Relaxed structures: Pb2Sn2S3Se

One point defect at a time was put into Pb2Sn2S3Se: Se-on-S antisite (site 1 of 3); S-on-Se antisite. The perfect cell has 32 atoms. Its lattice was held, and the atoms relaxed.

Pb2Sn2S3Se (P4mm), relaxed in r2SCAN (our DFT code):
{"group": "P4mm", "cell": {"a": 4.205, "c": 12.091}, "sites": [["Pb", "1a", 0, 0, 0.0047], ["Pb", "1b", 0.5, 0.5, 0.2487], ["S", "1a", 0, 0, 0.2368], ["S", "1a", 0, 0, 0.738], ["S", "1b", 0.5, 0.5, 0.9943], ["Se", "1b", 0.5, 0.5, 0.5067], ["Sn", "1a", 0, 0, 0.5158], ["Sn", "1b", 0.5, 0.5, 0.7549]]}

Pb2Sn2S3Se (P4mm), relaxed in PBEsol (our DFT code):
{"group": "P4mm", "cell": {"a": 4.149, "c": 11.807}, "sites": [["Pb", "1a", 0, 0, 0.0029], ["Pb", "1b", 0.5, 0.5, 0.2475], ["S", "1a", 0, 0, 0.2467], ["S", "1a", 0, 0, 0.7425], ["S", "1b", 0.5, 0.5, 0.9941], ["Se", "1b", 0.5, 0.5, 0.5034], ["Sn", "1a", 0, 0, 0.508], ["Sn", "1b", 0.5, 0.5, 0.7551]]}

Pb2Sn2S3Se (P4mm), relaxed in LDA (VASP):
{"group": "P4mm", "cell": {"a": 4.116, "c": 11.688}, "sites": [["Pb", "1a", 0, 0, 0.2457], ["Pb", "1b", 0.5, 0.5, 0.998], ["S", "1a", 0, 0, 0.9947], ["S", "1b", 0.5, 0.5, 0.2557], ["S", "1b", 0.5, 0.5, 0.749], ["Se", "1a", 0, 0, 0.5033], ["Sn", "1a", 0, 0, 0.754], ["Sn", "1b", 0.5, 0.5, 0.4995]]}

A neutral Se-on-S antisite (site 1 of 3) in Pb2Sn2S3Se (P4mm), 32-atom cell, relaxed in r2SCAN (our DFT code):
{"group": "I4mm", "cell": {"a": 8.409, "c": 24.183}, "sites": [["Pb", "2a", 0, 0, 0.4966], ["Pb", "2a", 0, 0, 0.9957], ["Pb", "4b", 0, 0.5, 0.4969], ["Pb", "8c", 0.2495, 0.2495, 0.8727], ["S", "2a", 0, 0, 0.3803], ["S", "2a", 0, 0, 0.6293], ["S", "2a", 0, 0, 0.8787], ["S", "4b", 0, 0.5, 0.1297], ["S", "4b", 0, 0.5, 0.3813], ["S", "8c", 0.2499, 0.2499, 0.5073], ["Se", "2a", 0, 0, 0.1289], ["Se", "8c", 0.25, 0.25, 0.7509], ["Sn", "2a", 0, 0, 0.2468], ["Sn", "2a", 0, 0, 0.7425], ["Sn", "4b", 0, 0.5, 0.2412], ["Sn", "8c", 0.2469, 0.2469, 0.6199]]}

A neutral Se-on-S antisite (site 1 of 3) in Pb2Sn2S3Se (P4mm), 32-atom cell, relaxed in PBEsol (our DFT code):
{"group": "I4mm", "cell": {"a": 8.298, "c": 23.614}, "sites": [["Pb", "2a", 0, 0, 0.4997], ["Pb", "2a", 0, 0, 0.9979], ["Pb", "4b", 0, 0.5, 0.4989], ["Pb", "8c", 0.2499, 0.2499, 0.8764], ["S", "2a", 0, 0, 0.3753], ["S", "2a", 0, 0, 0.627], ["S", "2a", 0, 0, 0.8722], ["S", "4b", 0, 0.5, 0.1285], ["S", "4b", 0, 0.5, 0.3763], ["S", "8c", 0.25, 0.25, 0.0027], ["Se", "2a", 0, 0, 0.127], ["Se", "8c", 0.25, 0.25, 0.2484], ["Sn", "2a", 0, 0, 0.252], ["Sn", "2a", 0, 0, 0.7495], ["Sn", "4b", 0, 0.5, 0.2461], ["Sn", "8c", 0.2461, 0.2461, 0.6225]]}

A neutral Se-on-S antisite (site 1 of 3) in Pb2Sn2S3Se (P4mm), 32-atom cell, relaxed in LDA (VASP):
{"group": "I4mm", "cell": {"a": 8.232, "c": 23.376}, "sites": [["Pb", "2a", 0, 0, 0.5004], ["Pb", "2a", 0, 0, 0.9983], ["Pb", "4b", 0, 0.5, 0.0002], ["Pb", "8c", 0.2499, 0.2499, 0.877], ["S", "2a", 0, 0, 0.3741], ["S", "2a", 0, 0, 0.6258], ["S", "2a", 0, 0, 0.8711], ["S", "4b", 0, 0.5, 0.1267], ["S", "4b", 0, 0.5, 0.3739], ["S", "8c", 0.25, 0.25, 0.5024], ["Se", "2a", 0, 0, 0.1261], ["Se", "8c", 0.25, 0.25, 0.2483], ["Sn", "2a", 0, 0, 0.2528], ["Sn", "2a", 0, 0, 0.7504], ["Sn", "4b", 0, 0.5, 0.2485], ["Sn", "8c", 0.2462, 0.2462, 0.6228]]}

A neutral S-on-Se antisite in Pb2Sn2S3Se (P4mm), 32-atom cell, relaxed in r2SCAN (our DFT code):
{"group": "I4mm", "cell": {"a": 8.409, "c": 24.183}, "sites": [["Pb", "2a", 0, 0, 0.1291], ["Pb", "2a", 0, 0, 0.6276], ["Pb", "4b", 0, 0.5, 0.1295], ["Pb", "8c", 0.2499, 0.2499, 0.2473], ["S", "2a", 0, 0, 0.2454], ["S", "2a", 0, 0, 0.4889], ["S", "2a", 0, 0, 0.7431], ["S", "4b", 0, 0.5, 0.2473], ["S", "8c", 0.25, 0.25, 0.3831], ["S", "8c", 0.25, 0.25, 0.6321], ["Se", "2a", 0, 0, 0.9931], ["Se", "4b", 0, 0.5, 0.4935], ["Sn", "2a", 0, 0, 0.3791], ["Sn", "2a", 0, 0, 0.878], ["Sn", "4b", 0, 0.5, 0.3762], ["Sn", "8c", 0.2461, 0.2461, 0.4932]]}

A neutral S-on-Se antisite in Pb2Sn2S3Se (P4mm), 32-atom cell, relaxed in PBEsol (our DFT code):
{"group": "I4mm", "cell": {"a": 8.298, "c": 23.614}, "sites": [["Pb", "2a", 0, 0, 0.1262], ["Pb", "2a", 0, 0, 0.6237], ["Pb", "4b", 0, 0.5, 0.1266], ["Pb", "8c", 0.2499, 0.2499, 0.7487], ["S", "2a", 0, 0, 0.2536], ["S", "2a", 0, 0, 0.4968], ["S", "2a", 0, 0, 0.7507], ["S", "4b", 0, 0.5, 0.2528], ["S", "8c", 0.2499, 0.2499, 0.3791], ["S", "8c", 0.2499, 0.2499, 0.6265], ["Se", "2a", 0, 0, 0.9978], ["Se", "4b", 0, 0.5, 0.4981], ["Sn", "2a", 0, 0, 0.3749], ["Sn", "2a", 0, 0, 0.8733], ["Sn", "4b", 0, 0.5, 0.3727], ["Sn", "8c", 0.2461, 0.2461, 0.4963]]}

A neutral S-on-Se antisite in Pb2Sn2S3Se (P4mm), 32-atom cell, relaxed in LDA (VASP):
{"group": "I4mm", "cell": {"a": 8.232, "c": 23.376}, "sites": [["Pb", "2a", 0, 0, 0.1267], ["Pb", "2a", 0, 0, 0.6241], ["Pb", "4b", 0, 0.5, 0.1269], ["Pb", "8c", 0.2499, 0.2499, 0.7495], ["S", "2a", 0, 0, 0.2535], ["S", "2a", 0, 0, 0.497], ["S", "2a", 0, 0, 0.7505], ["S", "4b", 0, 0.5, 0.2526], ["S", "8c", 0.2499, 0.2499, 0.3781], ["S", "8c", 0.25, 0.25, 0.625], ["Se", "2a", 0, 0, 0.9978], ["Se", "4b", 0, 0.5, 0.4981], ["Sn", "2a", 0, 0, 0.3752], ["Sn", "2a", 0, 0, 0.8733], ["Sn", "4b", 0, 0.5, 0.3728], ["Sn", "8c", 0.2461, 0.2461, 0.4977]]}
